Relaxed structures: SnGeSi14

A uniaxial stress strained SnGeSi14 along [001]. Positive strain is tensile. The atoms and the rest of the lattice relaxed, so that the only stress is the imposed one.

SnGeSi14 (P-42m), relaxed in r2SCAN (VASP):
{"group": "P-42m", "cell": {"a": 5.521, "c": 11.039}, "sites": [["Ge", "1c", 0, 0, 0.5], ["Si", "1b", 0.5, 0.5, 0.5], ["Si", "1d", 0.5, 0.5, 0], ["Si", "4m", 0, 0.5, 0.2541], ["Si", "4n", 0.2504, 0.2504, 0.6241], ["Si", "4n", 0.2639, 0.2639, 0.1332], ["Sn", "1a", 0, 0, 0]]}

SnGeSi14 (P-42m), +1.5% uniaxial strain along [001], relaxed in r2SCAN (VASP):
{"group": "P-42m", "cell": {"a": 5.499, "c": 11.208}, "sites": [["Ge", "1c", 0, 0, 0.5], ["Si", "1b", 0.5, 0.5, 0.5], ["Si", "1d", 0.5, 0.5, 0], ["Si", "4m", 0, 0.5, 0.2541], ["Si", "4n", 0.2504, 0.2504, 0.6241], ["Si", "4n", 0.2638, 0.2638, 0.1331], ["Sn", "1a", 0, 0, 0]]}

SnGeSi14 (P-42m), +1.5% uniaxial strain along [001], relaxed in PBEsol (VASP):
{"group": "P-42m", "cell": {"a": 5.491, "c": 11.191}, "sites": [["Ge", "1c", 0, 0, 0.5], ["Si", "1b", 0.5, 0.5, 0.5], ["Si", "1d", 0.5, 0.5, 0], ["Si", "4m", 0, 0.5, 0.2541], ["Si", "4n", 0.2505, 0.2505, 0.6241], ["Si", "4n", 0.264, 0.264, 0.1331], ["Sn", "1a", 0, 0, 0]]}

SnGeSi14 (P-42m), +3% uniaxial strain along [001], relaxed in r2SCAN (VASP):
{"group": "P-42m", "cell": {"a": 5.478, "c": 11.373}, "sites": [["Ge", "1c", 0, 0, 0.5], ["Si", "1b", 0.5, 0.5, 0.5], ["Si", "1d", 0.5, 0.5, 0], ["Si", "4m", 0, 0.5, 0.2541], ["Si", "4n", 0.2505, 0.2505, 0.6241], ["Si", "4n", 0.2638, 0.2638, 0.1331], ["Sn", "1a", 0, 0, 0]]}

SnGeSi14 (P-42m), +3% uniaxial strain along [001], relaxed in PBEsol (VASP):
{"group": "P-42m", "cell": {"a": 5.469, "c": 11.356}, "sites": [["Ge", "1c", 0, 0, 0.5], ["Si", "1b", 0.5, 0.5, 0.5], ["Si", "1d", 0.5, 0.5, 0], ["Si", "4m", 0, 0.5, 0.2541], ["Si", "4n", 0.2505, 0.2505, 0.6241], ["Si", "4n", 0.264, 0.264, 0.1331], ["Sn", "1a", 0, 0, 0]]}

SnGeSi14 (P-42m), +4.5% uniaxial strain along [001], relaxed in r2SCAN (VASP):
{"group": "P-42m", "cell": {"a": 5.459, "c": 11.539}, "sites": [["Ge", "1c", 0, 0, 0.5], ["Si", "1b", 0.5, 0.5, 0.5], ["Si", "1d", 0.5, 0.5, 0], ["Si", "4m", 0, 0.5, 0.254], ["Si", "4n", 0.2505, 0.2505, 0.6241], ["Si", "4n", 0.2638, 0.2638, 0.133], ["Sn", "1a", 0, 0, 0]]}

SnGeSi14 (P-42m), +4.5% uniaxial strain along [001], relaxed in PBEsol (VASP):
{"group": "P-42m", "cell": {"a": 5.449, "c": 11.521}, "sites": [["Ge", "1c", 0, 0, 0.5], ["Si", "1b", 0.5, 0.5, 0.5], ["Si", "1d", 0.5, 0.5, 0], ["Si", "4m", 0, 0.5, 0.254], ["Si", "4n", 0.2505, 0.2505, 0.6241], ["Si", "4n", 0.264, 0.264, 0.133], ["Sn", "1a", 0, 0, 0]]}

SnGeSi14 (P-42m), +4.5% uniaxial strain along [001], other dimensions held, relaxed in r2SCAN (VASP):
{"group": "P-42m", "cell": {"a": 5.518, "c": 11.539}, "sites": [["Ge", "1c", 0, 0, 0.5], ["Si", "1b", 0.5, 0.5, 0.5], ["Si", "1d", 0.5, 0.5, 0], ["Si", "4m", 0, 0.5, 0.254], ["Si", "4n", 0.2505, 0.2505, 0.6242], ["Si", "4n", 0.2635, 0.2635, 0.1329], ["Sn", "1a", 0, 0, 0]]}

SnGeSi14 (P-42m), +4.5% uniaxial strain along [001], other dimensions held, relaxed in PBEsol (VASP):
{"group": "P-42m", "cell": {"a": 5.515, "c": 11.521}, "sites": [["Ge", "1c", 0, 0, 0.5], ["Si", "1b", 0.5, 0.5, 0.5], ["Si", "1d", 0.5, 0.5, 0], ["Si", "4m", 0, 0.5, 0.254], ["Si", "4n", 0.2505, 0.2505, 0.6242], ["Si", "4n", 0.2637, 0.2637, 0.1329], ["Sn", "1a", 0, 0, 0]]}
